Tetragonal Cd3PbO4 from first principles

Cd3PbO4 was built from SnO (P4/nmm) by replacing 25% of the Sn by Pb in an ordered pattern, then replacing Sn by Cd.

Method
Our DFT code relaxed the cell in rVV10, with our DFT code's soft PAW datasets, plane waves to 420 eV, Gaussian smearing of 0.02 eV. That geometry also served for G0W0@PBE (VASP). A copy was also relaxed with r2SCAN+rVV10 (our DFT code).

Computing times, on virtual CPUs of a shared Intel Xeon (Granite Rapids) server
Method | k-points | One run
rVV10 (our DFT code) | 5×5×5 | 71 s on 1 CPU
r2SCAN+rVV10 (our DFT code) | 5×5×5 | 26 s on 1 CPU
PBE0 (VASP) | 3×3×3 | not given
G0W0@PBE (VASP) | 2×2×2 | not given
One run is the wall time to compute the 8-atom cell from scratch, at fixed geometry with those k-points, plus any analysis of its bands, orbitals and charges, which differs between methods.

The cell's proportions changed by 43% as it relaxed. A machine-learned potential finds that this structure, once disturbed, distorts and gains at least 174 meV per atom. The G0W0@PBE gap is rough, as its k-mesh is coarse. Spin-orbit coupling is left out of the properties listed below, though the crystal holds Pb. The geometry comes from the rVV10 functional, which tends to make lattice constants too large, by up to about 3%.

Properties
Property | rVV10 | G0W0@PBE | r2SCAN+rVV10
Band gap (eV) | 0.20 | 0.50 | 0.37
Formation energy (eV/atom) | −0.947 | n/a | −0.990
Volume per atom (Å³) | 17.34 | n/a | 16.14
Harmonic-mean electron mass (m_e) | n/a | n/a | 0.415

The rVV10 gap is so narrow that the bands may be crossed or inverted. The hybrid PBE0 in the program VASP disagrees on the band gap, giving 2.09 eV. Local-orbital vdW-DF2 in the program SIESTA disagrees on the volume per atom, giving 19.90 Å³.

Stability
At 0 K, rVV10 finds it unstable, with imaginary vibration at the zone centre (down to 172i cm⁻¹).

Structure
The crystal is tetragonal (I4mm). Its primitive cell in extended XYZ format, in Å:
8
Lattice="-4.3019 4.3019 0 -4.3019 -4.3019 0 4.3019 0 3.7477" pbc="T T T"
O -2.185 2.151 3.682
O -2.117 -2.151 3.682
O -4.302 0.034 3.682
O 0 -0.034 3.682
Pb -4.302 -2.151 1.037
Cd -4.302 2.151 0.634
Cd 2.151 0 3.043
Cd -2.151 0 3.043